Crystal record: Mo2SiP (P4mm)

This crystal was modelled from W2SiP (P4mm) by replacing W by Mo.

Our DFT code relaxed the cell in r2SCAN, with our DFT code's soft PAW datasets, plane waves to 500 eV, Gaussian smearing of 0.1 eV. A copy was also relaxed with the hybrid HSE06 (our DFT code).

Computing times, on virtual CPUs of a shared AMD EPYC server
Method | k-points | One run
r2SCAN (our DFT code) | 12×12×7 | 38 s on 1 CPU
r2SCAN-L (VASP) | 12×12×7 | not given
r2SCAN+D3(BJ)-ATM (our DFT code) | 12×12×7 | 20 s on 1 CPU
HSE12s (our DFT code) | 10×10×6 | 56 s on 2 CPUs
HSE06 (our DFT code) | 10×10×6 | 44 s on 2 CPUs
One run is the wall time to compute the 4-atom cell from scratch, at fixed geometry with those k-points, plus any analysis of its bands, orbitals and charges, which differs between methods.

The formation energy's elemental references include orthorhombic P. The plasma energy is the unscreened one, from the bands' slopes on the Fermi surface, which was sampled on a fine grid of its own, and not on the k-mesh. It is not the plasmon's energy, which is shifted by transitions between bands. Among metals that have been measured, Drude fits to optical data mostly come within 10% of such values for simple and noble metals. They are up to about 40% lower for transition metals and their compounds, and lower still for strongly correlated ones. The mean over directions is a root mean square. The resistivity is only the part that phonons cause in a perfect, ordered crystal, by the Boltzmann equation with harmonic phonons and no thermal expansion. In tests, half of 74 compounds measured 1.1 to 2 times r2SCAN's value, or 1.2 to 2.1 times PBEsol's, in part from their defects. A quarter measured more, carbides often several times as much, and a few about a third less than was computed. The mean over directions is the inverse of the mean conductivity, and is near a polycrystal's value. HSE06 tends to make a metal's bands too wide and its moments too large, so a GGA is often nearer to measurement.

The crystal is tetragonal (P4mm). Its primitive cell in extended XYZ format, in Å:
4
Lattice="3.1609 0 0 0 3.1609 0 0 0 5.5255" pbc="T T T"
Si 0 0 2.962
P 1.58 1.58 4.416
Mo 0 0 0.011
Mo 1.58 1.58 1.825

At 0 K, r2SCAN finds no imaginary vibration in a supercell of 128 atoms.

Property | Method and value
Formation energy (eV/atom) | r2SCAN gives −0.420, HSE06 gives −0.476
Volume per atom (Å³) | r2SCAN gives 13.80, HSE06 gives 13.58
Resistivity from phonons at 300 K (mean over directions), in μΩ cm | r2SCAN gives 16.8
Drude plasma energy (mean over directions), in eV | r2SCAN gives 4.73

It has no band gap in r2SCAN, and the states at the Fermi level are mainly Mo d. It has none in HSE12s or HSE06 either.